Relaxed structures: Au3Sn2Ge2

Films of Au3Sn2Ge2 were cut with (001) or (110) faces. Each has the bulk's composition, and bare surfaces. Indices refer to the conventional cell of the ordered crystal (C2/m). The in-plane lattice was held at the bulk's, and all atoms relaxed.

The (001) surface of Au3Sn2Ge2 (C2/m), 12.5 Å film, relaxed in r2SCAN:
14
Lattice="3.9622 0 0 -1.9811 6.0822 0 0 0 23.7891" pbc="T T F"
Sn 1.981 3.622 6.762
Au 0 1.572 7.068
Ge 0 5.977 7.12
Au 0 4.172 8.953
Ge 0 1.6 9.617
Au 1.981 0.429 10.751
Sn 1.981 3.887 10.935
Sn 0 0.7 12.854
Au 0 4.158 13.038
Ge 1.981 2.987 14.173
Au 1.981 0.414 14.836
Au 1.981 3.015 16.721
Ge 0 4.692 16.67
Sn 0 0.965 17.027

The (001) surface of Au3Sn2Ge2 (C2/m), 12.5 Å film, relaxed in PBEsol:
14
Lattice="4.0422 0 0 -2.0211 5.8459 0 0 0 23.7891" pbc="T T F"
Sn 2.021 3.552 6.899
Au 0 1.587 7.019
Ge 2.021 0.002 7.237
Au 0 4.023 9.06
Ge 0 1.369 9.567
Au 2.021 0.394 10.889
Sn 2.021 3.482 10.927
Sn 0 0.927 12.862
Au 0 4.015 12.9
Ge 2.021 3.039 14.222
Au 2.021 0.386 14.73
Ge 0 4.406 16.552
Au 2.021 2.822 16.77
Sn 0 0.856 16.89

The (110) surface of Au3Sn2Ge2 (C2/m), 11.3 Å film, relaxed in r2SCAN:
21
Lattice="6.3957 0.2524 0 -2.7973 6.3598 0 0 0 23.5508" pbc="T T F"
Ge 2.391 1.442 6.916
Sn 3.174 4.942 6.998
Au 4.534 0.745 8.05
Au -0.561 5.19 8.31
Ge 0.579 0.806 8.632
Au 1.629 3.336 8.636
Sn 4.431 3.251 9.444
Sn 1.194 5.36 10.589
Ge 1.377 1.812 10.921
Au -2.314 5.469 10.866
Au 3.715 1.522 11.775
Ge -0.343 0.979 12.63
Au 0.551 3.683 12.685
Sn 3.439 4.044 12.962
Sn 0.201 6.153 14.107
Ge 0.455 1.986 14.919
Au 3.003 6.068 14.915
Au -1.202 3.962 15.241
Au 2.896 2.299 15.501
Ge 5.039 1.602 16.635
Sn 1.459 4.462 16.553

The (110) surface of Au3Sn2Ge2 (C2/m), 11.3 Å film, relaxed in PBEsol:
21
Lattice="6.1854 0.0023 0 -2.9531 6.3386 0 0 0 23.5508" pbc="T T F"
Sn 2.999 4.419 6.822
Ge 2.457 1.545 6.877
Au 4.32 0.121 7.87
Au -0.84 4.874 8.335
Ge 0.562 0.631 8.361
Au 1.358 3.214 8.73
Sn 4.183 2.59 9.319
Au -2.507 5.555 10.626
Sn 0.775 5.123 10.745
Ge 1.243 1.85 10.911
Au 3.54 1.349 11.775
Ge -0.349 0.846 12.64
Sn 3.352 3.913 12.806
Au 0.449 3.479 12.924
Sn 2.897 0.108 14.232
Au 2.769 5.822 14.821
Ge 0.333 2.065 15.19
Au -1.219 4.161 15.216
Au 2.76 2.577 15.681
Ge 4.623 1.153 16.673
Sn 1.128 4.618 16.728
